Tetragonal Hf3Ti5N8 from first principles

Hf3Ti5N8 was modelled from Hf3Ti5N8 (Pmmm; itself made from TiN by substitution) by rearranging the Ti and Hf atoms into a pattern of space group P-4m2.

How was it computed?
We optimised the atoms and lattice with plane-wave PBE in VASP, keeping the symmetry. For comparison we relaxed it with the machine-learned potential SevenNet-l3i5.

Computing times, on virtual CPUs of a shared server
Method | k-points | One run
PBE (VASP) | 7×7×4 | 2.6 min on 6 CPUs
SevenNet-l3i5 | n/a | 1.5 s on 1 CPU
One run is the wall time to compute the 16-atom cell from scratch, at fixed geometry with those k-points, plus any analysis of its bands, orbitals and charges, which differs between methods.

The density of states is a broadened average over interpolated bands, and can be 20% or more from the value at the Fermi level itself. The k-mesh alone can make changes of about 3% in the density of states, so its trend here is hardly resolved.

Where are the atoms?
Tetragonal, P-4m2 (No. 115), with a = 4.383 Å, c = 8.740 Å
N 2f (1/2, 1/2, 0.253), 2g (0, 1/2, 0.497), 2e (0, 0, 0.252), 2g (0, 1/2, 0.001)
Ti 1a (0, 0, 0), 2g (0, 1/2, 0.257), 1c (1/2, 1/2, 1/2), 1d (0, 0, 1/2)
Hf 2g (1/2, 0, 0.256), 1b (1/2, 1/2, 0)

What does the calculation predict?
Property | PBE | SevenNet-l3i5
Formation energy (eV/atom) | −1.725 | −1.757
Volume per atom (Å³) | 10.49 | 10.50
Bulk modulus (GPa) | n/a | 262
Density of states within 0.4 eV of E_F (states/eV per atom) | 0.42 | n/a

It has no band gap in PBE, and the states at the Fermi level are mainly Ti d.

What is known of its stability?
At 0 K, SevenNet-l3i5 finds no imaginary vibration in a supercell of 64 atoms.